Relaxed structures: Ca2AgIn5

One point defect at a time was put into Ca2AgIn5: Ca vacancy; In-on-Ag antisite; In vacancy (next to 4 Ca and 8 In). The perfect cell has 32 atoms. Its lattice was held, and the atoms relaxed.

Ca2AgIn5 (I4/mmm), relaxed in r2SCAN:
{"group": "I4/mmm", "cell": {"a": 6.509, "c": 9.326}, "sites": [["Ag", "2a", 0, 0, 0], ["Ca", "4c", 0, 0.5, 0], ["In", "2b", 0, 0, 0.5], ["In", "8f", 0.25, 0.25, 0.25]]}

Ca2AgIn5 (I4/mmm), relaxed in PBEsol:
{"group": "I4/mmm", "cell": {"a": 6.443, "c": 9.198}, "sites": [["Ag", "2a", 0, 0, 0], ["Ca", "4c", 0, 0.5, 0], ["In", "2b", 0, 0, 0.5], ["In", "8f", 0.25, 0.25, 0.25]]}

Ca2AgIn5 (I4/mmm), relaxed in r2SCAN+SOC:
{"group": "I4/mmm", "cell": {"a": 6.508, "c": 9.32}, "sites": [["Ag", "2a", 0, 0, 0], ["Ca", "4c", 0, 0.5, 0], ["In", "2b", 0, 0, 0.5], ["In", "8f", 0.25, 0.25, 0.25]]}

A neutral Ca vacancy in Ca2AgIn5 (I4/mmm), 32-atom cell, relaxed in r2SCAN:
{"group": "Fmmm", "cell": {"a": 13.019, "b": 13.019, "c": 18.652}, "sites": [["Ag", "8d", 0.25, 0, 0.25], ["Ag", "8h", 0, 0.2459, 0.5], ["Ca", "4a", 0, 0, 0], ["Ca", "8e", 0.25, 0.25, 0], ["Ca", "8f", 0.25, 0.25, 0.25], ["Ca", "8i", 0, 0, 0.2502], ["In", "8c", 0, 0.25, 0.25], ["In", "8g", 0.2402, 0, 0.5], ["In", "32p", 0.1196, 0.1222, 0.381], ["In", "32p", 0.1262, 0.1244, 0.1251]]}

A neutral Ca vacancy in Ca2AgIn5 (I4/mmm), 32-atom cell, relaxed in PBEsol:
{"group": "Fmmm", "cell": {"a": 12.886, "b": 12.886, "c": 18.397}, "sites": [["Ag", "8d", 0.25, 0, 0.25], ["Ag", "8h", 0, 0.2476, 0.5], ["Ca", "4a", 0, 0, 0], ["Ca", "8e", 0.25, 0.25, 0], ["Ca", "8f", 0.25, 0.25, 0.25], ["Ca", "8i", 0, 0, 0.2502], ["In", "8c", 0, 0.25, 0.25], ["In", "8g", 0.2415, 0, 0.5], ["In", "32p", 0.1196, 0.1224, 0.381], ["In", "32p", 0.1263, 0.1243, 0.125]]}

A neutral In-on-Ag antisite in Ca2AgIn5 (I4/mmm), 32-atom cell, relaxed in r2SCAN:
{"group": "I4/mmm", "cell": {"a": 9.206, "c": 18.652}, "sites": [["Ag", "2b", 0, 0, 0.5], ["Ag", "4d", 0, 0.5, 0.25], ["Ca", "8f", 0.25, 0.25, 0.25], ["Ca", "8h", 0.2497, 0.2497, 0.5], ["In", "2a", 0, 0, 0], ["In", "4c", 0, 0.5, 0], ["In", "4e", 0, 0, 0.2471], ["In", "16n", 0, 0.2467, 0.3757], ["In", "16n", 0, 0.2595, 0.1269]]}

A neutral In-on-Ag antisite in Ca2AgIn5 (I4/mmm), 32-atom cell, relaxed in PBEsol:
{"group": "I4/mmm", "cell": {"a": 9.111, "c": 18.397}, "sites": [["Ag", "2b", 0, 0, 0.5], ["Ag", "4d", 0, 0.5, 0.25], ["Ca", "8f", 0.25, 0.25, 0.25], ["Ca", "8h", 0.2497, 0.2497, 0.5], ["In", "2a", 0, 0, 0], ["In", "4c", 0, 0.5, 0], ["In", "4e", 0, 0, 0.2471], ["In", "16n", 0, 0.2466, 0.3757], ["In", "16n", 0, 0.2596, 0.1272]]}

A neutral In vacancy (next to 4 Ca and 8 In) in Ca2AgIn5 (I4/mmm), 32-atom cell, relaxed in r2SCAN:
{"group": "I4/mmm", "cell": {"a": 9.206, "c": 18.652}, "sites": [["Ag", "4c", 0, 0.5, 0], ["Ag", "4e", 0, 0, 0.2568], ["Ca", "8f", 0.25, 0.25, 0.25], ["Ca", "8h", 0.2429, 0.2429, 0], ["In", "2b", 0, 0, 0.5], ["In", "4d", 0, 0.5, 0.25], ["In", "16n", 0, 0.2476, 0.3769], ["In", "16n", 0, 0.2492, 0.127]]}

A neutral In vacancy (next to 4 Ca and 8 In) in Ca2AgIn5 (I4/mmm), 32-atom cell, relaxed in PBEsol:
{"group": "I4/mmm", "cell": {"a": 9.111, "c": 18.397}, "sites": [["Ag", "4c", 0, 0.5, 0], ["Ag", "4e", 0, 0, 0.2567], ["Ca", "8f", 0.25, 0.25, 0.25], ["Ca", "8h", 0.243, 0.243, 0], ["In", "2b", 0, 0, 0.5], ["In", "4d", 0, 0.5, 0.25], ["In", "16n", 0, 0.2481, 0.1268], ["In", "16n", 0, 0.2487, 0.3769]]}

A neutral In vacancy (next to 4 Ca and 8 In) in Ca2AgIn5 (I4/mmm), 32-atom cell, relaxed in r2SCAN+SOC:
{"group": "I4/mmm", "cell": {"a": 9.203, "c": 18.641}, "sites": [["Ag", "4c", 0, 0.5, 0], ["Ag", "4e", 0, 0, 0.2573], ["Ca", "8f", 0.25, 0.25, 0.25], ["Ca", "8h", 0.2429, 0.2429, 0], ["In", "2b", 0, 0, 0.5], ["In", "4d", 0, 0.5, 0.25], ["In", "16n", 0, 0.2473, 0.3768], ["In", "16n", 0, 0.2501, 0.1268]]}
